Relaxed structures: BaAl2ZrO6

In BaAl2ZrO6, every Ba atom was replaced by Sr or Pb. Each began in the structure of BaAl2ZrO6, and the atoms and the lattice relaxed within its symmetry.

BaAl2ZrO6 (R32), unstable to distortion according to a learned potential, relaxed in LAK (VASP):
{"group": "R32", "cell": {"a": 5.379, "c": 13.268}, "sites": [["Al", "6c", 0, 0, 0.2553], ["Ba", "3a", 0, 0, 0], ["O", "9d", 0, 0.4665, 0], ["O", "9e", 0, 0.6131, 0.5], ["Zr", "3b", 0, 0, 0.5]]}

SrAl2ZrO6 (R32), unstable to distortion according to a learned potential, relaxed in LAK (VASP):
{"group": "R32", "cell": {"a": 5.29, "c": 12.889}, "sites": [["Al", "6c", 0, 0, 0.2536], ["O", "9d", 0, 0.4511, 0], ["O", "9e", 0, 0.6065, 0.5], ["Sr", "3a", 0, 0, 0], ["Zr", "3b", 0, 0, 0.5]]}

PbAl2ZrO6 (R32), unstable to distortion according to a learned potential, relaxed in LAK (VASP):
{"group": "R32", "cell": {"a": 5.33, "c": 13.057}, "sites": [["Al", "6c", 0, 0, 0.2539], ["O", "9d", 0, 0.4548, 0], ["O", "9e", 0, 0.61, 0.5], ["Pb", "3a", 0, 0, 0], ["Zr", "3b", 0, 0, 0.5]]}

SrAl2ZrO6 (R32), held on the lattice of BaAl2ZrO6, relaxed in r2SCAN (VASP):
{"group": "R32", "cell": {"a": 5.344, "c": 13.137}, "sites": [["Al", "6c", 0, 0, 0.2548], ["O", "9d", 0, 0.4502, 0], ["O", "9e", 0, 0.6113, 0.5], ["Sr", "3a", 0, 0, 0], ["Zr", "3b", 0, 0, 0.5]]}

SrAl2ZrO6 (R32), held on the lattice of BaAl2ZrO6, relaxed in LAK (VASP):
{"group": "R32", "cell": {"a": 5.379, "c": 13.268}, "sites": [["Al", "6c", 0, 0, 0.2555], ["O", "9d", 0, 0.4502, 0], ["O", "9e", 0, 0.6126, 0.5], ["Sr", "3a", 0, 0, 0], ["Zr", "3b", 0, 0, 0.5]]}
